Computed properties of Rb2CaMgSb2 (I4mm)

Rb2CaMgSb2 was modelled from Rb2CaMgBi2 (P-4m2) by replacing Bi by Sb, then rearranging the Mg and Ca atoms into a pattern of space group I4mm.

The geometry is from HSE06 (VASP, 450 eV cutoff) under symmetry constraints. Values from r2SCAN (VASP) and the machine-learned potential PET-MAD-S 1.6 follow a separate relaxation.

Computing times, on virtual CPUs of a shared Intel Xeon server
Method | k-points | One run
HSE06 (VASP) | 2×2×2 | 10 min on 16 CPUs
r2SCAN (VASP) | 3×3×3 | 4.9 min on 6 CPUs
PET-MAD-S 1.6 | n/a | under 1 s on 1 CPU
One run is the wall time to compute the 24-atom cell from scratch, at fixed geometry with those k-points, plus any analysis of its bands, orbitals and charges, which differs between methods. Semilocal runs correct the energies, forces and stresses of HSE06 (VASP) for a coarse k-mesh, and a single run's time leaves them out.

Spin-orbit coupling is left out of the properties listed below, though the crystal holds Sb. The HSE06 k-mesh is coarse, which can put its gap about 0.05 eV off.

data_Rb2CaMgSb2
_symmetry_space_group_name_H-M 'I4mm'
_symmetry_Int_Tables_number 107
_cell_length_a 10.278
_cell_length_b 10.278
_cell_length_c 17.11
_cell_angle_alpha 90
_cell_angle_beta 90
_cell_angle_gamma 90
loop_
_atom_site_label
_atom_site_fract_x
_atom_site_fract_y
_atom_site_fract_z
Mg1 0 0.2448 0.251
Ca1 0 0.2555 0.7501
Rb1 0 0 0.4282
Rb2 0 0.5 0.4284
Rb3 0 0 0.9317
Rb4 0.2492 0.2492 0.0718
Sb1 0 0 0.6502
Sb2 0 0.5 0.1502
Sb3 0 0 0.158
Sb4 0.2396 0.2396 0.3459

Property | Method and value
Band gap (eV) | HSE06 gives 1.85, r2SCAN gives 1.75
Formation energy (eV/atom) | HSE06 gives −0.776, r2SCAN gives −0.850, PET-MAD-S 1.6 gives −0.867
Volume per atom (Å³) | HSE06 gives 37.66, r2SCAN gives 37.66, PET-MAD-S 1.6 gives 37.29
Bulk modulus (GPa) | PET-MAD-S 1.6 gives 21

In HSE06 the gap is indirect. N12 typically makes a semiconductor's gap 0.9 eV too narrow. N12 in the program VASP disagrees on the band gap, giving 1.01 eV.

At 0 K, PET-MAD-S 1.6 finds no imaginary vibration at the zone centre. In HSE06 another ordering, of space group P-4m2, lies 6 meV/atom lower.